Crystal record: TiVI6 (P-31m)

The starting structure is that of TiI3 (C2/c), with half of the Ti replaced by V in one ordered arrangement.

Method
Structure relaxed by PBE+D3(BJ) in the program VASP. Also run on that structure: LDA (Quantum ESPRESSO) and all-electron LDA (VWN) (FLEUR).

Computing times, on virtual CPUs of a shared server
Method | k-points | One run
PBE+D3(BJ) (VASP) | 6×6×5 | not given
LDA (Quantum ESPRESSO) | 6×6×5 | 9.7 min on 2 CPUs
LDA (VWN) (FLEUR) | 6×6×5 | not given
r2SCAN+rVV10 (VASP) | 6×6×5 | not given
HSEsol (VASP) | 3×3×3 | not given
One run is the wall time to compute the 8-atom cell from scratch, at fixed geometry with those k-points, plus any analysis of its bands, orbitals and charges, which differs between methods.

The density of states is a broadened average over interpolated bands, and can be 20% or more from the value at the Fermi level itself. PBE+D3(BJ) often misses the gap of magnetic compounds like this one. The formation energy's elemental references include the I2 molecule. The spins were started parallel, and another order may lie lower. The k-mesh alone can make changes of about 3% in the density of states, so its trend here is hardly resolved.

Structure
Trigonal, P-31m (No. 162), with a = 6.966 Å, c = 6.472 Å
Ti 1b (0, 0, 1/2)
V 1a (0, 0, 0)
I 6k (0, 0.6799, 0.250)

Properties
Method | Formation energy (eV/atom) | Spin moment per atom (μB) | Volume per atom (Å³) | Density of states at E_F (states/eV per atom)
PBE+D3(BJ) | −0.961 | 0.32 | 34.00 | 0.55
LDA | n/a | 0.29 | n/a | 0.75
LDA (VWN) | n/a | 0.31 | n/a | 0.76

It has no band gap in PBE+D3(BJ), and the states at the Fermi level are mainly V d and Ti d.